Relaxed structures: Ta2VMoC2

In Ta2VMoC2, one V atom in 4 was replaced by Mn, Zr or W. All runs used one cell of 24 atoms, in which the atoms and the lattice relaxed.

Ta2VMoC2 (P3m1), relaxed in N12 (VASP):
{"group": "P3m1", "cell": {"a": 3.026, "c": 9.427}, "sites": [["C", "1b", "1/3", "2/3", 0.5076], ["C", "1b", "1/3", "2/3", 0.9972], ["Mo", "1a", 0, 0, 0.384], ["Ta", "1a", 0, 0, 0.8656], ["Ta", "1c", "2/3", "1/3", 0.129], ["V", "1c", "2/3", "1/3", 0.6166]]}

Ta2VMoC2 (P3m1), relaxed in HSE06 (our DFT code):
{"group": "P3m1", "cell": {"a": 3.039, "c": 9.438}, "sites": [["C", "1b", "1/3", "2/3", 0.5079], ["C", "1b", "1/3", "2/3", 0.9975], ["Mo", "1a", 0, 0, 0.3826], ["Ta", "1a", 0, 0, 0.864], ["Ta", "1c", "2/3", "1/3", 0.1309], ["V", "1c", "2/3", "1/3", 0.6171]]}

Ta2VMoC2 (P3m1), relaxed in HISS (our DFT code):
{"group": "P3m1", "cell": {"a": 3.028, "c": 9.4}, "sites": [["C", "1b", "1/3", "2/3", 0.5086], ["C", "1b", "1/3", "2/3", 0.9974], ["Mo", "1a", 0, 0, 0.382], ["Ta", "1a", 0, 0, 0.8634], ["Ta", "1c", "2/3", "1/3", 0.1312], ["V", "1c", "2/3", "1/3", 0.6175]]}

Mn substituting for V in Ta2VMoC2 (P3m1), 1 in 4, relaxed in r2SCAN (our DFT code):
{"group": "P3m1", "cell": {"a": 6.098, "c": 9.411}, "sites": [["C", "1b", "1/3", "2/3", 0.5083], ["C", "1b", "1/3", "2/3", 0.9963], ["C", "3d", 0.3329, 0.1665, 0.9969], ["C", "3d", 0.334, 0.167, 0.5098], ["Mn", "1a", 0, 0, 0.6105], ["Mo", "1c", "2/3", "1/3", 0.3809], ["Mo", "3d", 0.1659, 0.3318, 0.3831], ["Ta", "1a", 0, 0, 0.1302], ["Ta", "1c", "2/3", "1/3", 0.8645], ["Ta", "3d", 0.0003, 0.5002, 0.1313], ["Ta", "3d", 0.1664, 0.3327, 0.8618], ["V", "3d", 0.0004, 0.5002, 0.6202]]}

Mn substituting for V in Ta2VMoC2 (P3m1), 1 in 4, relaxed in PBEsol (our DFT code):
{"group": "P3m1", "cell": {"a": 6.067, "c": 9.362}, "sites": [["C", "1b", "1/3", "2/3", 0.5083], ["C", "1b", "1/3", "2/3", 0.9963], ["C", "3d", 0.3329, 0.1664, 0.9967], ["C", "3d", 0.3336, 0.1668, 0.5099], ["Mn", "1a", 0, 0, 0.6107], ["Mo", "1c", "2/3", "1/3", 0.3818], ["Mo", "3d", 0.166, 0.3319, 0.384], ["Ta", "1a", 0, 0, 0.1299], ["Ta", "1c", "2/3", "1/3", 0.8646], ["Ta", "3d", 0.0003, 0.5001, 0.1311], ["Ta", "3d", 0.1664, 0.3327, 0.8617], ["V", "3d", 0.0004, 0.5002, 0.6196]]}

Mn substituting for V in Ta2VMoC2 (P3m1), 1 in 4, relaxed in N12 (VASP):
{"group": "P3m1", "cell": {"a": 6.049, "c": 9.355}, "sites": [["C", "1b", "1/3", "2/3", 0.5088], ["C", "1b", "1/3", "2/3", 0.9959], ["C", "3d", 0.3331, 0.1665, 0.9962], ["C", "3d", 0.3337, 0.1669, 0.5102], ["Mn", "1a", 0, 0, 0.6105], ["Mo", "1c", "2/3", "1/3", 0.3835], ["Mo", "3d", 0.1661, 0.3322, 0.3855], ["Ta", "1a", 0, 0, 0.1278], ["Ta", "1c", "2/3", "1/3", 0.8657], ["Ta", "3d", 0.0002, 0.5001, 0.1291], ["Ta", "3d", 0.1664, 0.3328, 0.863], ["V", "3d", 0.0005, 0.5002, 0.6185]]}

Mn substituting for V in Ta2VMoC2 (P3m1), 1 in 4, relaxed in HSE06 (our DFT code):
{"group": "P3m1", "cell": {"a": 6.075, "c": 9.362}, "sites": [["C", "1b", "1/3", "2/3", 0.509], ["C", "1b", "1/3", "2/3", 0.9959], ["C", "3d", 0.3329, 0.1665, 0.9966], ["C", "3d", 0.3349, 0.1674, 0.5107], ["Mn", "1a", 0, 0, 0.6095], ["Mo", "1c", "2/3", "1/3", 0.3817], ["Mo", "3d", 0.166, 0.332, 0.3844], ["Ta", "1a", 0, 0, 0.1297], ["Ta", "1c", "2/3", "1/3", 0.8642], ["Ta", "3d", 0.0004, 0.5002, 0.1312], ["Ta", "3d", 0.1663, 0.3326, 0.8611], ["V", "3d", 0.0009, 0.5005, 0.6194]]}

Mn substituting for V in Ta2VMoC2 (P3m1), 1 in 4, relaxed in HISS (our DFT code):
{"group": "P3m1", "cell": {"a": 6.054, "c": 9.327}, "sites": [["C", "1b", "1/3", "2/3", 0.5094], ["C", "1b", "1/3", "2/3", 0.9956], ["C", "3d", 0.3327, 0.1663, 0.9964], ["C", "3d", 0.3367, 0.1683, 0.5115], ["Mn", "1a", 0, 0, 0.6094], ["Mo", "1c", "2/3", "1/3", 0.3818], ["Mo", "3d", 0.1659, 0.3318, 0.3843], ["Ta", "1a", 0, 0, 0.1299], ["Ta", "1c", "2/3", "1/3", 0.8639], ["Ta", "3d", 0.0005, 0.5002, 0.131], ["Ta", "3d", 0.1661, 0.3321, 0.8605], ["V", "3d", 0.001, 0.5005, 0.6197]]}

Zr substituting for V in Ta2VMoC2 (P3m1), 1 in 4, relaxed in r2SCAN (our DFT code):
{"group": "P3m1", "cell": {"a": 6.141, "c": 9.632}, "sites": [["C", "1b", "1/3", "2/3", 0.0028], ["C", "1b", "1/3", "2/3", 0.5049], ["C", "3d", 0.3337, 0.1668, 0.0008], ["C", "3d", 0.3444, 0.1722, 0.4992], ["Mo", "1c", "2/3", "1/3", 0.3758], ["Mo", "3d", 0.1677, 0.3354, 0.3787], ["Ta", "1a", 0, 0, 0.1326], ["Ta", "1c", "2/3", "1/3", 0.863], ["Ta", "3d", 0.1687, 0.3375, 0.8729], ["Ta", "3d", 0.5005, 0.001, 0.1316], ["V", "3d", 0.5004, 0.0007, 0.614], ["Zr", "1a", 0, 0, 0.6293]]}

Zr substituting for V in Ta2VMoC2 (P3m1), 1 in 4, relaxed in PBEsol (our DFT code):
{"group": "P3m1", "cell": {"a": 6.107, "c": 9.582}, "sites": [["C", "1b", "1/3", "2/3", 0.0027], ["C", "1b", "1/3", "2/3", 0.505], ["C", "3d", 0.3338, 0.1669, 0.0005], ["C", "3d", 0.3436, 0.1718, 0.4992], ["Mo", "1c", "2/3", "1/3", 0.3762], ["Mo", "3d", 0.1677, 0.3354, 0.3796], ["Ta", "1a", 0, 0, 0.1321], ["Ta", "1c", "2/3", "1/3", 0.8634], ["Ta", "3d", 0.1688, 0.3376, 0.8727], ["Ta", "3d", 0.5006, 0.0011, 0.1316], ["V", "3d", 0.5006, 0.0011, 0.6134], ["Zr", "1a", 0, 0, 0.6295]]}

Zr substituting for V in Ta2VMoC2 (P3m1), 1 in 4, relaxed in N12 (VASP):
{"group": "P3m1", "cell": {"a": 6.087, "c": 9.582}, "sites": [["C", "1b", "1/3", "2/3", 0.0022], ["C", "1b", "1/3", "2/3", 0.5053], ["C", "3d", 0.3338, 0.1669, 0.0002], ["C", "3d", 0.3435, 0.1717, 0.4995], ["Mo", "1c", "2/3", "1/3", 0.3775], ["Mo", "3d", 0.1677, 0.3354, 0.3812], ["Ta", "1a", 0, 0, 0.1302], ["Ta", "1c", "2/3", "1/3", 0.8654], ["Ta", "3d", 0.1687, 0.3373, 0.874], ["Ta", "3d", 0.5005, 0.0011, 0.1298], ["V", "3d", 0.5007, 0.0014, 0.6121], ["Zr", "1a", 0, 0, 0.6288]]}

Zr substituting for V in Ta2VMoC2 (P3m1), 1 in 4, relaxed in HSE06 (our DFT code):
{"group": "P3m1", "cell": {"a": 6.116, "c": 9.596}, "sites": [["C", "1b", "1/3", "2/3", 0.0028], ["C", "1b", "1/3", "2/3", 0.5056], ["C", "3d", 0.3336, 0.1668, 0.0007], ["C", "3d", 0.3455, 0.1728, 0.4996], ["Mo", "1c", "2/3", "1/3", 0.3764], ["Mo", "3d", 0.1676, 0.3352, 0.3799], ["Ta", "1a", 0, 0, 0.1325], ["Ta", "1c", "2/3", "1/3", 0.8627], ["Ta", "3d", 0.1688, 0.3377, 0.8728], ["Ta", "3d", 0.5004, 0.0009, 0.1315], ["V", "3d", 0.5005, 0.001, 0.6127], ["Zr", "1a", 0, 0, 0.6284]]}

Zr substituting for V in Ta2VMoC2 (P3m1), 1 in 4, relaxed in HISS (our DFT code):
{"group": "P3m1", "cell": {"a": 6.095, "c": 9.562}, "sites": [["C", "1b", "1/3", "2/3", 0.003], ["C", "1b", "1/3", "2/3", 0.5063], ["C", "3d", 0.3335, 0.1667, 0.0007], ["C", "3d", 0.3469, 0.1735, 0.5001], ["Mo", "1c", "2/3", "1/3", 0.376], ["Mo", "3d", 0.1675, 0.335, 0.3795], ["Ta", "1a", 0, 0, 0.1331], ["Ta", "1c", "2/3", "1/3", 0.8615], ["Ta", "3d", 0.169, 0.3379, 0.8726], ["Ta", "3d", 0.5004, 0.0008, 0.1315], ["V", "3d", 0.5004, 0.0007, 0.6129], ["Zr", "1a", 0, 0, 0.6278]]}

W substituting for V in Ta2VMoC2 (P3m1), 1 in 4, relaxed in r2SCAN (our DFT code):
{"group": "P3m1", "cell": {"a": 6.12, "c": 9.497}, "sites": [["C", "1b", "1/3", "2/3", 0.5066], ["C", "1b", "1/3", "2/3", 0.9992], ["C", "3d", 0.3333, 0.1667, 0.998], ["C", "3d", 0.3381, 0.169, 0.5053], ["Mo", "1c", "2/3", "1/3", 0.3804], ["Mo", "3d", 0.1675, 0.3349, 0.3803], ["Ta", "1a", 0, 0, 0.1307], ["Ta", "1c", "2/3", "1/3", 0.8652], ["Ta", "3d", 0.1672, 0.3345, 0.8655], ["Ta", "3d", 0.5001, 0.0002, 0.1313], ["V", "3d", 0.0008, 0.5004, 0.6182], ["W", "1a", 0, 0, 0.6221]]}

W substituting for V in Ta2VMoC2 (P3m1), 1 in 4, relaxed in PBEsol (our DFT code):
{"group": "P3m1", "cell": {"a": 6.089, "c": 9.452}, "sites": [["C", "1b", "1/3", "2/3", 0.5066], ["C", "1b", "1/3", "2/3", 0.9991], ["C", "3d", 0.3334, 0.1667, 0.998], ["C", "3d", 0.338, 0.169, 0.5049], ["Mo", "1c", "2/3", "1/3", 0.3809], ["Mo", "3d", 0.1675, 0.3351, 0.3814], ["Ta", "1a", 0, 0, 0.1305], ["Ta", "1c", "2/3", "1/3", 0.8654], ["Ta", "3d", 0.1672, 0.3344, 0.8658], ["Ta", "3d", 0.5001, 0.0002, 0.1311], ["V", "3d", 0.0007, 0.5003, 0.6174], ["W", "1a", 0, 0, 0.6221]]}

W substituting for V in Ta2VMoC2 (P3m1), 1 in 4, relaxed in N12 (VASP):
{"group": "P3m1", "cell": {"a": 6.069, "c": 9.448}, "sites": [["C", "1b", "1/3", "2/3", 0.5071], ["C", "1b", "1/3", "2/3", 0.9987], ["C", "3d", 0.3334, 0.1667, 0.9977], ["C", "3d", 0.3373, 0.1686, 0.5052], ["Mo", "1c", "2/3", "1/3", 0.3828], ["Mo", "3d", 0.1677, 0.3353, 0.3829], ["Ta", "1a", 0, 0, 0.1286], ["Ta", "1c", "2/3", "1/3", 0.867], ["Ta", "3d", 0.1671, 0.3341, 0.8671], ["Ta", "3d", 0.5001, 0.0001, 0.1291], ["V", "3d", 0.0004, 0.5002, 0.616], ["W", "1a", 0, 0, 0.6219]]}

W substituting for V in Ta2VMoC2 (P3m1), 1 in 4, relaxed in HSE06 (our DFT code):
{"group": "P3m1", "cell": {"a": 6.098, "c": 9.453}, "sites": [["C", "1b", "1/3", "2/3", 0.5073], ["C", "1b", "1/3", "2/3", 0.9992], ["C", "3d", 0.3334, 0.1667, 0.998], ["C", "3d", 0.3395, 0.1698, 0.5054], ["Mo", "1c", "2/3", "1/3", 0.381], ["Mo", "3d", 0.1674, 0.3349, 0.3815], ["Ta", "1a", 0, 0, 0.1307], ["Ta", "1c", "2/3", "1/3", 0.865], ["Ta", "3d", 0.1673, 0.3347, 0.8654], ["Ta", "3d", 0.5001, 0.0001, 0.1313], ["V", "3d", 0.0007, 0.5004, 0.6171], ["W", "1a", 0, 0, 0.621]]}

W substituting for V in Ta2VMoC2 (P3m1), 1 in 4, relaxed in HISS (our DFT code):
{"group": "P3m1", "cell": {"a": 6.075, "c": 9.422}, "sites": [["C", "1b", "1/3", "2/3", 0.5079], ["C", "1b", "1/3", "2/3", 0.9991], ["C", "3d", 0.3334, 0.1667, 0.9979], ["C", "3d", 0.3404, 0.1702, 0.506], ["Mo", "1c", "2/3", "1/3", 0.381], ["Mo", "3d", 0.1673, 0.3346, 0.381], ["Ta", "1a", 0, 0, 0.1311], ["Ta", "1c", "2/3", "1/3", 0.8642], ["Ta", "3d", 0.1675, 0.3349, 0.8651], ["Ta", "3d", 0.5001, 0.0001, 0.1313], ["V", "3d", 0.0007, 0.5003, 0.6176], ["W", "1a", 0, 0, 0.6203]]}
